Relaxed structures: Mo2Co2Ni

In Mo2Co2Ni, one Co atom in 10 was replaced by Fe, Zn or Ga. All runs used one cell of 25 atoms, in which the atoms and the lattice relaxed.

Mo2Co2Ni (I4/mmm), spin-polarized, relaxed in r2SCAN (doubtful):
{"group": "I4/mmm", "cell": {"a": 2.592, "c": 19.165}, "sites": [["Co", "4e", 0, 0, 0.4134], ["Mo", "4e", 0, 0, 0.1891], ["Ni", "2a", 0, 0, 0]]}

Zn substituting for Co in Mo2Co2Ni (I4/mmm), 1 in 10, spin-polarized, relaxed in PBEsol:
{"group": "I4", "cell": {"a": 5.809, "c": 18.411}, "sites": [["Co", "2a", 0, 0, 0.2129], ["Co", "8c", 0.0934, 0.2945, 0.889], ["Co", "8c", 0.1012, 0.3009, 0.7112], ["Mo", "2a", 0, 0, 0.614], ["Mo", "2a", 0, 0, 0.9887], ["Mo", "8c", 0.0988, 0.301, 0.489], ["Mo", "8c", 0.0996, 0.2998, 0.1134], ["Ni", "2a", 0, 0, 0.799], ["Ni", "8c", 0.1026, 0.3087, 0.2986], ["Zn", "2a", 0, 0, 0.3808]]}

Zn substituting for Co in Mo2Co2Ni (I4/mmm), 1 in 10, spin-polarized, relaxed in r2SCAN (doubtful):
{"group": "I4", "cell": {"a": 5.803, "c": 19.218}, "sites": [["Co", "2a", 0, 0, 0.6141], ["Co", "8c", 0.0952, 0.2963, 0.2867], ["Co", "8c", 0.1008, 0.3001, 0.1131], ["Mo", "2a", 0, 0, 0.0117], ["Mo", "2a", 0, 0, 0.3896], ["Mo", "8c", 0.0989, 0.2996, 0.5115], ["Mo", "8c", 0.0998, 0.3005, 0.8902], ["Ni", "2a", 0, 0, 0.1989], ["Ni", "8c", 0.1018, 0.3052, 0.6991], ["Zn", "2a", 0, 0, 0.7832]]}

Ga substituting for Co in Mo2Co2Ni (I4/mmm), 1 in 10, spin-polarized, relaxed in PBEsol:
{"group": "I4", "cell": {"a": 5.808, "c": 18.444}, "sites": [["Co", "2a", 0, 0, 0.2127], ["Co", "8c", 0.0952, 0.295, 0.8895], ["Co", "8c", 0.1015, 0.3006, 0.711], ["Ga", "2a", 0, 0, 0.379], ["Mo", "2a", 0, 0, 0.6141], ["Mo", "2a", 0, 0, 0.9887], ["Mo", "8c", 0.0987, 0.3014, 0.4892], ["Mo", "8c", 0.0992, 0.2999, 0.1134], ["Ni", "2a", 0, 0, 0.799], ["Ni", "8c", 0.1033, 0.3099, 0.2985]]}

Ga substituting for Co in Mo2Co2Ni (I4/mmm), 1 in 10, spin-polarized, relaxed in r2SCAN (doubtful):
{"group": "I4", "cell": {"a": 5.805, "c": 19.246}, "sites": [["Co", "2a", 0, 0, 0.6138], ["Co", "8c", 0.0968, 0.297, 0.2871], ["Co", "8c", 0.1008, 0.3, 0.1129], ["Ga", "2a", 0, 0, 0.7821], ["Mo", "2a", 0, 0, 0.0118], ["Mo", "2a", 0, 0, 0.3898], ["Mo", "8c", 0.0988, 0.2997, 0.5115], ["Mo", "8c", 0.1, 0.3008, 0.8904], ["Ni", "2a", 0, 0, 0.1991], ["Ni", "8c", 0.1017, 0.3056, 0.6989]]}
